Relaxed structures: Ba2ZnMoO6

Films of Ba2ZnMoO6 with (110) faces were cut to different thicknesses. Each has the bulk's composition, and bare surfaces. The in-plane lattice was held at the bulk's, and all atoms relaxed.

The (110) surface of Ba2ZnMoO6 (Fm-3m), 5.8 Å film, relaxed in PBE:
20
Lattice="5.7841 0 0 0 8.1799 0 0 0 18.6321" pbc="T T F"
O 1.467 4.09 6.663
O 4.317 4.09 6.663
Mo 2.892 4.09 7.715
O 2.892 2.091 7.89
O 2.892 6.089 7.89
Ba 0 2.117 7.959
Ba 0 6.063 7.959
Zn 2.892 0 8.156
O 1.308 0 9.244
O 4.476 0 9.244
O 1.584 4.09 9.388
O 4.2 4.09 9.388
Zn 0 4.09 10.476
O 0 1.999 10.742
Ba 2.892 1.973 10.673
O 0 6.181 10.742
Ba 2.892 6.207 10.673
Mo 0 0 10.917
O 1.425 0 11.97
O 4.359 0 11.97

The (110) surface of Ba2ZnMoO6 (Fm-3m), 8.7 Å film, relaxed in PBE:
30
Lattice="5.7841 0 0 0 8.1799 0 0 0 21.5242" pbc="T T F"
O 1.483 4.09 6.572
O 4.301 4.09 6.572
Mo 2.892 4.09 7.656
O 2.892 2.054 7.844
O 2.892 6.126 7.844
Ba 0 2.228 7.934
Ba 0 5.952 7.934
Zn 2.892 0 8.197
O 1.5 4.09 9.245
O 4.284 4.09 9.245
O 1.327 0 9.363
O 4.458 0 9.363
Mo 0 0 10.762
O 0 1.915 10.762
Ba 2.892 2.243 10.762
Zn 0 4.09 10.762
Ba 2.892 5.937 10.762
O 0 6.265 10.762
O 1.327 0 12.161
O 4.458 0 12.161
O 1.5 4.09 12.279
O 4.284 4.09 12.279
Zn 2.892 0 13.328
Ba 0 2.228 13.59
Ba 0 5.952 13.59
O 2.892 2.054 13.681
O 2.892 6.126 13.681
Mo 2.892 4.09 13.868
O 1.483 4.09 14.952
O 4.301 4.09 14.952

The (110) surface of Ba2ZnMoO6 (Fm-3m), 11.6 Å film, relaxed in PBE:
40
Lattice="5.7841 0 0 0 8.1799 0 0 0 24.4162" pbc="T T F"
O 1.481 4.09 6.605
O 4.303 4.09 6.605
Mo 2.892 4.09 7.683
O 2.892 2.072 7.863
Ba 0 2.207 7.943
Ba 0 5.973 7.943
O 2.892 6.108 7.863
Zn 2.892 0 8.171
O 1.305 0 9.285
O 4.479 0 9.285
O 1.511 4.09 9.3
O 4.274 4.09 9.3
Ba 2.892 2.133 10.709
Zn 0 4.09 10.722
Ba 2.892 6.047 10.709
Mo 0 0 10.776
O 0 1.928 10.761
O 0 6.252 10.761
O 1.391 0 12.053
O 4.393 0 12.053
O 1.501 4.09 12.364
O 4.283 4.09 12.364
Mo 2.892 4.09 13.64
Zn 2.892 0 13.694
Ba 0 1.957 13.707
O 2.892 2.162 13.656
O 2.892 6.018 13.656
Ba 0 6.223 13.707
O 1.382 0 15.116
O 4.403 0 15.116
O 1.587 4.09 15.131
O 4.198 4.09 15.131
Zn 0 4.09 16.246
Ba 2.892 1.883 16.474
Ba 2.892 6.297 16.474
O 0 2.018 16.553
O 0 6.162 16.553
Mo 0 0 16.733
O 1.411 0 17.811
O 4.373 0 17.811
